Relaxed structures: Nb4InB2P

Films of Nb4InB2P with (11-20) faces were cut to different thicknesses. Each has the bulk's composition, and bare surfaces. Indices refer to the conventional cell of the ordered crystal (P-6m2). The in-plane lattice was held at the bulk's, and all atoms relaxed.

Nb4InB2P (P-6m2), relaxed in PBEsol:
{"group": "P-6m2", "cell": {"a": 3.274, "c": 12.956}, "sites": [["B", "2h", "1/3", "2/3", 0.2717], ["In", "1e", "2/3", "1/3", 0], ["Nb", "2g", 0, 0, 0.1805], ["Nb", "2i", "2/3", "1/3", 0.3703], ["P", "1b", 0, 0, 0.5]]}

The (11-20) surface of Nb4InB2P (P-6m2), 4.9 Å film, relaxed in r2SCAN:
24
Lattice="13.0332 0 0 0 5.7212 0 0 0 16.2744" pbc="T T F"
P 6.517 1.11 6.29
B 3.566 4.78 6.548
B 9.467 4.78 6.548
In 0 2.656 6.574
Nb 4.821 2.926 6.57
Nb 8.212 2.926 6.57
Nb 2.412 0.895 6.775
Nb 10.621 0.895 6.775
Nb 4.925 0.057 8.137
Nb 8.108 0.057 8.137
B 3.729 1.974 8.137
B 9.305 1.974 8.137
Nb 2.408 3.805 8.137
P 6.517 3.803 8.137
Nb 10.626 3.805 8.137
In 0 5.524 8.137
Nb 2.412 0.895 9.499
Nb 10.621 0.895 9.499
In 0 2.656 9.7
Nb 4.821 2.926 9.704
Nb 8.212 2.926 9.704
B 3.566 4.78 9.726
B 9.467 4.78 9.726
P 6.517 1.11 9.984

The (11-20) surface of Nb4InB2P (P-6m2), 4.9 Å film, relaxed in PBEsol:
24
Lattice="12.9562 0 0 0 5.6715 0 0 0 16.2744" pbc="T T F"
P 6.478 1.079 6.347
B 3.545 4.742 6.547
B 9.411 4.742 6.547
In 0 2.67 6.584
Nb 4.79 2.888 6.576
Nb 8.166 2.888 6.576
Nb 2.383 0.897 6.781
Nb 10.574 0.897 6.781
Nb 4.894 0.041 8.137
Nb 8.063 0.041 8.137
B 3.696 1.948 8.137
B 9.26 1.948 8.137
Nb 2.391 3.78 8.137
P 6.478 3.752 8.137
Nb 10.566 3.78 8.137
In 0 5.489 8.137
Nb 2.383 0.897 9.493
Nb 10.574 0.897 9.493
In 0 2.67 9.69
Nb 4.79 2.888 9.698
Nb 8.166 2.888 9.698
B 3.545 4.742 9.727
B 9.411 4.742 9.727
P 6.478 1.079 9.927

The (11-20) surface of Nb4InB2P (P-6m2), 6.5 Å film, relaxed in r2SCAN:
32
Lattice="13.0332 0 0 0 5.7212 0 0 0 17.9116" pbc="T T F"
P 6.517 1.142 6.283
B 3.505 4.745 6.545
B 9.528 4.745 6.545
Nb 2.482 0.95 6.613
Nb 10.551 0.95 6.613
Nb 4.765 2.886 6.597
Nb 8.268 2.886 6.597
In 0 2.605 6.809
In 0 5.598 7.936
Nb 4.879 0.038 8.079
Nb 8.154 0.038 8.079
P 6.517 3.788 8.083
B 3.623 1.953 8.177
B 9.411 1.953 8.177
Nb 2.381 3.84 8.179
Nb 10.652 3.84 8.179
Nb 2.381 0.979 9.733
Nb 10.652 0.979 9.733
B 3.623 4.814 9.735
B 9.411 4.814 9.735
P 6.517 0.927 9.828
Nb 4.879 2.899 9.833
Nb 8.154 2.899 9.833
In 0 2.737 9.976
In 0 5.466 11.103
Nb 4.765 0.026 11.315
Nb 8.268 0.026 11.315
Nb 2.482 3.81 11.298
Nb 10.551 3.81 11.298
B 3.505 1.884 11.366
B 9.528 1.884 11.366
P 6.517 4.003 11.629

The (11-20) surface of Nb4InB2P (P-6m2), 6.5 Å film, relaxed in PBEsol:
32
Lattice="12.9562 0 0 0 5.6715 0 0 0 17.9116" pbc="T T F"
P 6.478 1.115 6.347
Nb 2.447 0.946 6.631
Nb 10.509 0.946 6.631
Nb 4.741 2.862 6.616
Nb 8.215 2.862 6.616
B 3.475 4.707 6.553
B 9.482 4.707 6.553
In 0 2.609 6.817
In 0 5.559 7.941
Nb 4.844 0.03 8.088
Nb 8.112 0.03 8.088
P 6.478 3.749 8.097
B 3.593 1.931 8.179
B 9.363 1.931 8.179
Nb 2.358 3.804 8.189
Nb 10.598 3.804 8.189
Nb 2.358 0.968 9.723
Nb 10.598 0.968 9.723
B 3.593 4.767 9.733
B 9.363 4.767 9.733
P 6.478 0.914 9.815
Nb 4.844 2.866 9.823
Nb 8.112 2.866 9.823
In 0 2.723 9.971
In 0 5.445 11.094
Nb 4.741 0.026 11.295
Nb 8.215 0.026 11.295
Nb 2.447 3.781 11.281
Nb 10.509 3.781 11.281
B 3.475 1.871 11.359
B 9.482 1.871 11.359
P 6.478 3.951 11.564

The (11-20) surface of Nb4InB2P (P-6m2), 8.2 Å film, relaxed in r2SCAN:
40
Lattice="13.0332 0 0 0 5.7212 0 0 0 19.5488" pbc="T T F"
P 6.517 1.144 6.273
B 3.527 4.759 6.52
B 9.507 4.759 6.52
Nb 2.415 0.901 6.643
Nb 10.619 0.901 6.643
Nb 4.747 2.868 6.603
Nb 8.286 2.868 6.603
In 0 2.672 6.687
Nb 4.873 0.033 8.033
Nb 8.161 0.033 8.033
P 6.517 3.803 8.04
Nb 2.381 3.831 8.124
Nb 10.652 3.831 8.124
In 0 5.651 8.07
B 3.586 1.923 8.164
B 9.447 1.923 8.164
P 6.517 0.935 9.774
Nb 2.416 0.96 9.774
Nb 10.617 0.96 9.774
In 0 2.879 9.774
Nb 4.842 2.879 9.774
Nb 8.192 2.879 9.774
B 3.606 4.8 9.774
B 9.427 4.8 9.774
B 3.586 1.923 11.385
B 9.447 1.923 11.385
Nb 2.381 3.831 11.424
Nb 10.652 3.831 11.424
Nb 4.873 0.033 11.516
Nb 8.161 0.033 11.516
P 6.517 3.803 11.509
In 0 5.651 11.479
Nb 2.415 0.901 12.906
Nb 10.619 0.901 12.906
In 0 2.672 12.862
Nb 4.747 2.868 12.945
Nb 8.286 2.868 12.945
B 3.527 4.759 13.029
B 9.507 4.759 13.029
P 6.517 1.144 13.276

The (11-20) surface of Nb4InB2P (P-6m2), 8.2 Å film, relaxed in PBEsol:
40
Lattice="12.9562 0 0 0 5.6715 0 0 0 19.5488" pbc="T T F"
P 6.478 1.116 6.344
B 3.499 4.721 6.539
B 9.457 4.721 6.539
Nb 4.725 2.843 6.623
Nb 8.232 2.843 6.623
Nb 2.38 0.902 6.669
Nb 10.576 0.902 6.669
In 0 2.676 6.697
Nb 4.84 0.023 8.062
Nb 8.117 0.023 8.062
Nb 2.359 3.798 8.143
P 6.478 3.763 8.06
Nb 10.597 3.798 8.143
In 0 5.612 8.086
B 3.562 1.904 8.171
B 9.394 1.904 8.171
Nb 2.388 0.95 9.774
P 6.478 0.919 9.774
Nb 10.568 0.95 9.774
Nb 4.812 2.849 9.774
Nb 8.144 2.849 9.774
In 0 2.851 9.774
B 3.579 4.754 9.774
B 9.377 4.754 9.774
B 3.562 1.904 11.378
B 9.394 1.904 11.378
Nb 2.359 3.798 11.406
Nb 10.597 3.798 11.406
Nb 4.84 0.023 11.487
Nb 8.117 0.023 11.487
P 6.478 3.763 11.489
In 0 5.612 11.463
Nb 2.38 0.902 12.88
Nb 10.576 0.902 12.88
In 0 2.676 12.852
Nb 4.725 2.843 12.926
Nb 8.232 2.843 12.926
B 3.499 4.721 13.01
B 9.457 4.721 13.01
P 6.478 1.116 13.205
